Relaxed structures: TmAuGe

In TmAuGe, every Au atom was replaced by Ni or Cu. Each began in the structure of TmAuGe, and the atoms and the lattice relaxed within its symmetry.

TmAuGe (P63mc), spin-polarized, relaxed in PBEsol:
{"group": "P6_3mc", "cell": {"a": 4.414, "c": 7.18}, "sites": [["Au", "2b", "1/3", "2/3", 0.2148], ["Ge", "2b", "1/3", "2/3", 0.7863], ["Tm", "2a", 0, 0, 0.4984]]}

TmAuGe (P63mc), spin-polarized, relaxed in HSE06 (doubtful):
{"group": "P6_3mc", "cell": {"a": 4.418, "c": 7.223}, "sites": [["Au", "2b", "1/3", "2/3", 0.2075], ["Ge", "2b", "1/3", "2/3", 0.7938], ["Tm", "2a", 0, 0, 0.4982]]}

TmNiGe (P63/mmc), spin-polarized, unstable to distortion according to a learned potential, relaxed in HSE06 (doubtful):
{"group": "P6_3/mmc", "cell": {"a": 4.183, "c": 6.913}, "sites": [["Ge", "2c", "1/3", "2/3", 0.25], ["Ni", "2d", "1/3", "2/3", 0.75], ["Tm", "2a", 0, 0, 0]]}

TmCuGe (P63mc), spin-polarized, relaxed in HSE06 (doubtful):
{"group": "P6_3mc", "cell": {"a": 4.242, "c": 7.082}, "sites": [["Cu", "2b", "1/3", "2/3", 0.2152], ["Ge", "2b", "1/3", "2/3", 0.7816], ["Tm", "2a", 0, 0, 0.0027]]}

TmNiGe (P63/mmc), held on the lattice of TmAuGe, spin-polarized, relaxed in PBEsol:
{"group": "P6_3/mmc", "cell": {"a": 4.414, "c": 7.18}, "sites": [["Ge", "2c", "1/3", "2/3", 0.25], ["Ni", "2d", "1/3", "2/3", 0.75], ["Tm", "2a", 0, 0, 0]]}

TmNiGe (P63/mmc), held on the lattice of TmAuGe, spin-polarized, relaxed in HSE06 (doubtful):
{"group": "P6_3/mmc", "cell": {"a": 4.418, "c": 7.223}, "sites": [["Ge", "2c", "1/3", "2/3", 0.25], ["Ni", "2d", "1/3", "2/3", 0.75], ["Tm", "2a", 0, 0, 0]]}
